Crystal record: La4AsPCl4 (C2/m)

This crystal was derived from La2PBr2 (P-3m1) by replacing 50% of the P by As in an ordered pattern, then replacing Br by Cl.

We optimised the atoms and lattice with plane-wave r2SCAN+D3(BJ), keeping the symmetry. For comparison we relaxed it with the hybrid HSE06+D3(BJ).

Computing times, on virtual CPUs of a shared AMD EPYC server
Method | k-points | One run
r2SCAN+D3(BJ) | 7×7×7 | 2.8 min on 1 CPU
HSE06+D3(BJ) | 7×7×7 | 65 s on 12 CPUs
One run is the wall time to compute the 10-atom cell from scratch, at fixed geometry with those k-points, plus any analysis of its bands, orbitals and charges, which differs between methods.

The formation energy's elemental references include orthorhombic P. HSE06+D3(BJ): In tests on layered crystals, this functional made a layer's own lattice about 1% too small, and put the layers about 3% too close. HSE06+D3(BJ) tends to make a metal's bands too wide and its moments too large, so a GGA is often nearer to measurement. The density of states is a broadened average over interpolated bands, and can be 20% or more from the value at the Fermi level itself.

The crystal is monoclinic (C2/m). Its primitive cell in JSON:
{"lattice_angstrom": [[-4.2602, 0.0, 0.0], [0.0, 7.3749, -0.0008], [2.1301, -3.6864, -9.2264]], "species": ["As", "P", "Cl", "Cl", "Cl", "Cl", "La", "La", "La", "La"], "fractional": [[0.0, 0.0, 0.0], [0.5, 0.5, 0.0], [0.6773, 0.01, 0.3546], [0.1799, 0.5139, 0.3599], [0.3227, 0.99, 0.6454], [0.8201, 0.4861, 0.6401], [0.9103, 0.2483, 0.8205], [0.4086, 0.7375, 0.8172], [0.0897, 0.7517, 0.1795], [0.5914, 0.2625, 0.1828]]}

Formation energy (eV/atom): r2SCAN+D3(BJ) gives −2.331, HSE06+D3(BJ) gives −2.263
Volume per atom (Å³): r2SCAN+D3(BJ) gives 28.99, HSE06+D3(BJ) gives 27.71
Density of states at E_F (states/eV per atom): r2SCAN+D3(BJ) gives 0.34, HSE06+D3(BJ) gives 0.26
Highest phonon at Γ (cm⁻¹): r2SCAN+D3(BJ) gives 277

It has no band gap in r2SCAN+D3(BJ), and the states at the Fermi level are mainly La d. It has none in HSE06+D3(BJ) either.

At 0 K, r2SCAN+D3(BJ) finds no imaginary vibration at the zone centre.